Relaxed structures: Sb

The crystal structure of Sb was changed from R-3m to P63/mmc, Pm-3m or P21/m. The composition was held, and the atoms and the lattice relaxed within each structure's symmetry.

Sb (Pm-3m), started as R-3m, unstable to distortion according to a learned potential, relaxed in rev-vdW-DF2 (VASP):
{"group": "Pm-3m", "cell": {"a": 3.099}, "sites": [["Sb", "1b", 0.5, 0.5, 0.5]]}

Sb (P63/mmc), unstable to distortion according to a learned potential, relaxed in PBE+D3(BJ) (GPAW):
{"group": "P6_3/mmc", "cell": {"a": 3.387, "c": 5.201}, "sites": [["Sb", "2c", "1/3", "2/3", 0.25]]}

Sb (P63/mmc), unstable to distortion according to a learned potential, relaxed in rev-vdW-DF2 (VASP):
{"group": "P6_3/mmc", "cell": {"a": 3.444, "c": 5.284}, "sites": [["Sb", "2c", "1/3", "2/3", 0.25]]}

Sb (P63/mmc), unstable to distortion according to a learned potential, relaxed in LDA (SIESTA):
{"group": "P6_3/mmc", "cell": {"a": 3.406, "c": 5.204}, "sites": [["Sb", "2c", "1/3", "2/3", 0.25]]}

Sb (started in R-3m), unstable to distortion according to a learned potential, relaxed in rev-vdW-DF2 (VASP):
{"group": "C2/m", "cell": {"a": 4.384, "b": 4.371, "c": 3.098, "beta": 90.27}, "sites": [["Sb", "2d", 0, 0.5, 0.5]]}

Sb (started in R-3m), unstable to distortion according to a learned potential, relaxed in LDA (SIESTA):
{"group": "C2/m", "cell": {"a": 4.317, "b": 4.308, "c": 3.053, "beta": 90.44}, "sites": [["Sb", "2d", 0, 0.5, 0.5]]}
